Relaxed structures: HfGeTe

The outermost plane of Ge on both faces of a (100) film of HfGeTe was replaced by Si, Sn or Pb. The film has 15 atoms in its cell. They relaxed, at the in-plane lattice that an earlier step gave it.

A (100) film of HfGeTe, about 10 Å thick, relaxed in PBEsol:
15
Lattice="3.8379 0 0 0 8.4434 0 0 0 20.6756" pbc="T T F"
Te 0 3.283 6.331
Ge 1.919 8.325 6.531
Hf 0 6.321 6.762
Hf 1.919 2.18 8.291
Ge 0 0.035 8.406
Te 1.919 5.173 8.477
Ge 1.919 0.046 10.338
Te 0 3.179 10.338
Hf 0 6.362 10.338
Te 1.919 5.173 12.199
Ge 0 0.035 12.27
Hf 1.919 2.18 12.384
Hf 0 6.321 13.914
Ge 1.919 8.325 14.145
Te 0 3.283 14.344

A (100) film of HfGeTe, about 10 Å thick, with Si for the outermost Ge, relaxed in PBEsol:
15
Lattice="3.8379 0 0 0 8.4434 0 0 0 21.014" pbc="T T F"
Te 0 3.279 6.506
Si 1.919 8.296 6.805
Hf 0 6.344 6.929
Hf 1.919 2.179 8.457
Ge 0 0.04 8.571
Te 1.919 5.179 8.643
Ge 1.919 0.043 10.507
Te 0 3.18 10.507
Hf 0 6.365 10.507
Ge 0 0.04 12.443
Te 1.919 5.179 12.371
Hf 1.919 2.179 12.557
Hf 0 6.344 14.085
Si 1.919 8.296 14.209
Te 0 3.279 14.508

A (100) film of HfGeTe, about 10 Å thick, with Sn for the outermost Ge, relaxed in PBEsol:
15
Lattice="3.8379 0 0 0 8.4434 0 0 0 21.014" pbc="T T F"
Sn 1.919 8.426 6.401
Te 0 3.266 6.501
Hf 0 6.235 6.925
Hf 1.919 2.187 8.494
Ge 0 0.026 8.556
Te 1.919 5.168 8.66
Ge 1.919 0.056 10.507
Te 0 3.175 10.507
Hf 0 6.373 10.507
Te 1.919 5.168 12.354
Ge 0 0.026 12.458
Hf 1.919 2.187 12.52
Hf 0 6.235 14.089
Te 0 3.266 14.513
Sn 1.919 8.426 14.613

A (100) film of HfGeTe, about 10 Å thick, with Pb for the outermost Ge, relaxed in PBEsol:
15
Lattice="3.8379 0 0 0 8.4434 0 0 0 21.014" pbc="T T F"
Pb 1.919 0.019 6.23
Te 0 3.255 6.511
Hf 0 6.217 6.936
Ge 0 0.027 8.547
Hf 1.919 2.183 8.505
Te 1.919 5.166 8.667
Ge 1.919 0.051 10.507
Te 0 3.174 10.507
Hf 0 6.377 10.507
Te 1.919 5.166 12.347
Ge 0 0.027 12.468
Hf 1.919 2.183 12.509
Hf 0 6.217 14.078
Te 0 3.255 14.503
Pb 1.919 0.019 14.784
